Relaxed structures: Cu4AlGa3O8

In Cu4AlGa3O8, every Cu atom was replaced by Li, Na or Au. Each began in the structure of Cu4AlGa3O8, and the atoms and the lattice relaxed within its symmetry.

Cu4AlGa3O8 (P1), relaxed in r2SCAN (VASP):
16
Lattice="5.3212 -0.0244 -0.0079 -0.0294 6.4741 -0.0002 -0.0079 -0.0002 5.3958" pbc="T T T"
Cu 0.306 1.097 0.247
Cu 2.879 2.11 0.177
O 0.27 3.902 1.807
O 2.86 5.869 1.773
O 0.48 0.89 2.218
O 3.057 2.275 2.16
Al 2.201 0.78 2.628
Ga 4.844 2.412 2.659
Cu 2.403 4.297 2.876
Cu 5.02 5.375 2.93
O 2.395 0.625 4.37
O 4.962 2.549 4.503
O 2.211 4.096 4.865
O 4.88 5.604 4.899
Ga 3.074 5.691 5.342
Ga 0.42 4.025 5.362

Cu4AlGa3O8 (P1), relaxed in PBEsol (VASP):
16
Lattice="5.3014 -0.0224 -0.0065 -0.027 6.4168 0.002 -0.0065 0.0016 5.3988" pbc="T T T"
Cu 2.868 2.077 0.2
Cu 0.298 1.097 0.266
O 0.29 3.88 1.808
O 2.87 5.793 1.767
O 0.454 0.86 2.21
O 3.034 2.286 2.15
Al 2.188 0.768 2.614
Ga 4.82 2.402 2.662
Cu 2.389 4.288 2.908
Cu 5.027 5.311 2.957
O 2.375 0.646 4.372
O 4.927 2.512 4.511
O 2.219 4.04 4.857
O 4.88 5.578 4.895
Ga 3.07 5.651 5.333
Ga 0.427 3.982 5.361

Li4AlGa3O8 (P1), relaxed in PBEsol (VASP):
16
Lattice="5.3676 -0.003 0.0007 -0.0042 6.3486 -0.0033 0.0001 -0.0025 4.9847" pbc="T T T"
Ga 0.433 3.976 0.009
Ga 3.114 5.564 0.008
O 0.355 3.898 1.867
O 3.021 5.681 1.861
O 0.556 0.88 1.97
O 3.151 2.237 1.974
Al 2.246 0.796 2.503
Ga 4.921 2.348 2.5
Li 2.247 3.959 2.475
Li 4.924 5.573 2.476
O 2.309 0.713 4.278
O 4.981 2.438 4.36
O 2.2 4.035 4.456
O 4.88 5.488 4.451
Li 0.459 0.79 4.975
Li 3.111 2.366 4.974

Na4AlGa3O8 (P1), relaxed in PBEsol (VASP):
16
Lattice="5.5031 -0.0021 0.0005 -0.0006 7.1506 -0.0031 0.0005 -0.0024 5.2912" pbc="T T T"
Ga 0.341 4.477 0.025
Ga 3.091 6.261 0.016
O 2.937 6.579 1.834
O 0.194 4.222 1.859
O 0.696 1.19 2.245
O 3.368 2.334 2.257
Na 2.389 4.449 2.575
Na 5.121 6.305 2.584
Al 2.4 0.897 2.665
Ga 5.15 2.655 2.67
O 2.528 0.611 4.41
O 5.271 2.923 4.504
O 2.136 4.722 4.896
O 4.885 5.999 4.887
Na 0.401 0.875 5.246
Na 3.117 2.666 5.241

Au4AlGa3O8 (P1), relaxed in PBEsol (VASP):
16
Lattice="5.6085 -0.012 -0.0228 -0.0109 7.6375 0.0062 -0.0228 0.0055 5.6651" pbc="T T T"
Au 3.317 1.896 0.301
Au 0.52 1.898 0.375
O 5.52 4.408 1.686
O 2.744 7.092 1.697
O 3.532 2.348 2.347
O 0.785 1.371 2.394
Al 2.482 0.936 2.72
Ga 5.277 2.829 2.735
Au 2.268 5.716 3.177
Au 5.073 5.745 3.187
O 2.797 0.588 4.44
O 5.583 3.213 4.523
O 2.06 5.169 5.21
O 4.864 6.327 5.195
Ga 0.278 4.791 5.597
Ga 3.082 6.715 5.581

Na4AlGa3O8 (P1), held on the lattice of Cu4AlGa3O8, relaxed in r2SCAN (VASP):
16
Lattice="5.3212 -0.0247 -0.0079 -0.0297 6.4739 -0.0007 -0.0079 -0.0006 5.396" pbc="T T T"
Na 0.508 0.783 0.048
Ga 3.026 5.63 0
Na 3.078 2.31 0.069
Ga 0.364 4.019 0.066
O 2.832 5.94 1.783
O 0.2 3.923 1.881
O 0.614 1.052 2.213
O 3.182 2.214 2.258
Al 2.258 0.817 2.695
Na 2.213 4.08 2.728
Na 4.81 5.727 2.722
Ga 4.914 2.428 2.76
O 2.402 0.534 4.397
O 5.028 2.542 4.575
O 2.094 4.135 4.938
O 4.752 5.455 4.89

Na4AlGa3O8 (P1), held on the lattice of Cu4AlGa3O8, relaxed in PBEsol (VASP):
16
Lattice="5.3015 -0.0224 -0.0066 -0.027 6.4171 0.0016 -0.0066 0.0014 5.3987" pbc="T T T"
Ga 3.019 5.564 -0.002
Na 0.514 0.758 0.061
Na 3.072 2.259 0.074
Ga 0.364 3.969 0.075
O 2.832 5.904 1.766
O 0.207 3.91 1.885
O 0.603 1.053 2.202
O 3.17 2.232 2.261
Al 2.249 0.828 2.69
Na 4.787 5.693 2.742
Ga 4.897 2.426 2.767
Na 2.203 4.08 2.755
O 2.39 0.512 4.386
O 5.014 2.505 4.578
O 2.09 4.076 4.948
O 4.739 5.399 4.885
